Relaxed structures: BaTiO3

In BaTiO3, every O atom was replaced by S or Se. Each began in the structure of BaTiO3, and the atoms and the lattice relaxed within its symmetry.

BaTiO3 (P4mm), relaxed in HISS (our DFT code):
{"group": "P4mm", "cell": {"a": 3.943, "c": 4.087}, "sites": [["Ba", "1a", 0, 0, 0.9912], ["O", "1b", 0.5, 0.5, 0.0329], ["O", "2c", 0, 0.5, 0.5131], ["Ti", "1b", 0.5, 0.5, 0.4727]]}

BaTiO3 (P4mm), relaxed in WC (SIESTA):
{"group": "P4mm", "cell": {"a": 3.967, "c": 4.031}, "sites": [["Ba", "1a", 0, 0, 0.9965], ["O", "1b", 0.5, 0.5, 0.0209], ["O", "2c", 0, 0.5, 0.5119], ["Ti", "1b", 0.5, 0.5, 0.4818]]}

BaTiS3 (P4mm), unstable to distortion according to a learned potential, relaxed in AM05 (Quantum ESPRESSO):
{"group": "P4mm", "cell": {"a": 4.762, "c": 4.81}, "sites": [["Ba", "1a", 0, 0, 0.0078], ["S", "1b", 0.5, 0.5, 0.0053], ["S", "2c", 0, 0.5, 0.5163], ["Ti", "1b", 0.5, 0.5, 0.4773]]}

BaTiS3 (P4mm), unstable to distortion according to a learned potential, relaxed in r2SCAN+D3(BJ) (our DFT code):
{"group": "P4mm", "cell": {"a": 4.779, "c": 4.863}, "sites": [["Ba", "1a", 0, 0, 0.0063], ["S", "1b", 0.5, 0.5, 0.0083], ["S", "2c", 0, 0.5, 0.5189], ["Ti", "1b", 0.5, 0.5, 0.4706]]}

BaTiS3 (P4mm), unstable to distortion according to a learned potential, relaxed in HISS (our DFT code):
{"group": "P4mm", "cell": {"a": 4.762, "c": 4.906}, "sites": [["Ba", "1a", 0, 0, 0.0017], ["S", "1b", 0.5, 0.5, 0.0139], ["S", "2c", 0, 0.5, 0.5228], ["Ti", "1b", 0.5, 0.5, 0.4618]]}

BaTiS3 (P4mm), unstable to distortion according to a learned potential, relaxed in WC (SIESTA):
{"group": "P4mm", "cell": {"a": 4.764, "c": 4.79}, "sites": [["Ba", "1a", 0, 0, 0.009], ["S", "1b", 0.5, 0.5, 0.0035], ["S", "2c", 0, 0.5, 0.5154], ["Ti", "1b", 0.5, 0.5, 0.4796]]}

BaTiSe3 (P4mm), unstable to distortion according to a learned potential, relaxed in AM05 (Quantum ESPRESSO):
{"group": "P4mm", "cell": {"a": 4.991, "c": 5.057}, "sites": [["Ba", "1a", 0, 0, 0.0175], ["Se", "1b", 0.5, 0.5, 0.9982], ["Se", "2c", 0, 0.5, 0.5209], ["Ti", "1b", 0.5, 0.5, 0.4655]]}

BaTiSe3 (P4mm), unstable to distortion according to a learned potential, relaxed in r2SCAN+D3(BJ) (our DFT code):
{"group": "P4mm", "cell": {"a": 5.0, "c": 5.124}, "sites": [["Ba", "1a", 0, 0, 0.0121], ["Se", "1b", 0.5, 0.5, 0.003], ["Se", "2c", 0, 0.5, 0.5235], ["Ti", "1b", 0.5, 0.5, 0.4611]]}

BaTiSe3 (P4mm), unstable to distortion according to a learned potential, relaxed in HISS (our DFT code):
{"group": "P4mm", "cell": {"a": 4.991, "c": 5.167}, "sites": [["Ba", "1a", 0, 0, 0.0038], ["Se", "1b", 0.5, 0.5, 0.0085], ["Se", "2c", 0, 0.5, 0.5282], ["Ti", "1b", 0.5, 0.5, 0.4543]]}

BaTiSe3 (P4mm), unstable to distortion according to a learned potential, relaxed in WC (SIESTA):
{"group": "P4mm", "cell": {"a": 4.991, "c": 5.048}, "sites": [["Ba", "1a", 0, 0, 0.016], ["Se", "1b", 0.5, 0.5, 0.9973], ["Se", "2c", 0, 0.5, 0.5217], ["Ti", "1b", 0.5, 0.5, 0.4664]]}
